HfZr3Si3Ge (Pm)

This crystal was built from HfTi3Si3Ge (Pm; itself made from TiSi by substitution) by replacing Ti by Zr.

The geometry is from PBE (VASP, 500 eV cutoff) under symmetry constraints. Values from the machine-learned potential PET-OMat-S follow a separate relaxation.

Computing times, on virtual CPUs of a shared server
Method | k-points | One run
PBE (VASP) | 8×10×6 | 2.7 min on 6 CPUs
PET-OMat-S | n/a | 1.4 s on 1 CPU
One run is the wall time to compute the 8-atom cell from scratch, at fixed geometry with those k-points, plus any analysis of its bands, orbitals and charges, which differs between methods.

The density of states is a broadened average over interpolated bands, and can be 20% or more from the value at the Fermi level itself.

The crystal is monoclinic (Pm). Its primitive cell in extended XYZ format, in Å:
8
Lattice="-0.0239 0 -5.3291 0 -3.8276 0 -7.0229 0 0.0296" pbc="T T T"
Si -1.473 0 -1.792
Si -4.944 0 -2.917
Si -2.058 -1.914 -0.318
Zr -3.991 0 -0.372
Zr -6.534 -1.914 -1.731
Zr -0.586 0 -4.385
Ge -5.602 -1.914 -4.478
Hf -2.988 -1.914 -3.042

Property | Method and value
Formation energy (eV/atom) | PBE gives −0.872, PET-OMat-S gives −0.866
Volume per atom (Å³) | PBE gives 17.91, PET-OMat-S gives 17.90
Bulk modulus (GPa) | PET-OMat-S gives 136
Density of states at E_F (states/eV per atom) | PBE gives 0.26

It has no band gap in PBE, and the states at the Fermi level are mainly Zr d.

At 0 K, PET-OMat-S finds no imaginary vibration in a supercell of 32 atoms.